Crystal record: Cu3Pt2Ni (P3m1)

Cu3Pt2Ni was built from Ru3Pt2Ni (P3m1; itself made from Ru by substitution) by replacing Ru by Cu.

Our DFT code relaxed the cell in r2SCAN, with our DFT code's soft PAW datasets, plane waves to 500 eV, Gaussian smearing of 0.1 eV. A copy was also relaxed with the hybrid HSE06 (our DFT code), PBEsol (our DFT code) and the machine-learned potential SevenNet-l3i5.

Computing times, on virtual CPUs of a shared AMD EPYC server
Method | k-points | One run
r2SCAN (our DFT code) | 15×15×3 | 2.5 min on 1 CPU
PBEsol (our DFT code) | 15×15×3 | 80 s on 1 CPU
OFR2 (VASP) | 15×15×3 | not given
r2SCAN (our DFT code, second run) | 15×15×3 | 2 min on 1 CPU
HSE06 (our DFT code) | 12×12×3 | 69 s on 8 CPUs
SevenNet-l3i5 | n/a | under 1 s on 1 CPU
PBEsol+DMFT (w2dynamics) | 22×22×4 | not given
One run is the wall time to compute the 6-atom cell from scratch, at fixed geometry with those k-points, plus any analysis of its bands, orbitals and charges, which differs between methods. DMFT's k-points and times are for primitive cells, which can have fewer atoms, and one run covers its bands and all the iterations of its loop.

r2SCAN tends to overstate a metal's moments. HSE06 tends to make a metal's bands too wide and its moments too large, so a GGA is often nearer to measurement. The density of states is a broadened average over interpolated bands, and can be 20% or more from the value at the Fermi level itself. The spins were started parallel, and another order may lie lower.

Trigonal, P3m1 (No. 156), with a = 2.663 Å, c = 12.674 Å
Ni 1b (1/3, 2/3, 0.7587)
Cu 1b (1/3, 2/3, 0.0718), 1b (1/3, 2/3, 0.4180), 1c (2/3, 1/3, 0.9151)
Pt 1c (2/3, 1/3, 0.2453), 1c (2/3, 1/3, 0.5911)

Formation energy (eV/atom): r2SCAN gives −0.041, HSE06 gives −0.144, PBEsol gives −0.025, SevenNet-l3i5 gives −0.054
Spin moment per atom (μB): r2SCAN gives 0.17, HSE06 gives 0.25, PBEsol gives 0.06
Volume per atom (Å³): r2SCAN gives 12.97, HSE06 gives 13.29, PBEsol gives 12.72, SevenNet-l3i5 gives 13.16
Bulk modulus (GPa): SevenNet-l3i5 gives 215
Density of states at E_F (states/eV per atom): r2SCAN gives 0.60, HSE06 gives 0.30, PBEsol gives 0.89

It has no band gap in r2SCAN, and the states at the Fermi level are mainly Pt d and Ni d. It has none in HSE06 either. Dynamical mean-field theory (PBEsol+DMFT in w2dynamics; U = 8.5 eV and J = 0.93 eV on Ni d) describes the paramagnet at 600 K. Such results depend on U and J. The paramagnet is a Fermi liquid. It has a mass enhancement of 2.0 and no large unscreened d moment.

At 0 K, SevenNet-l3i5 finds no imaginary vibration at the zone centre.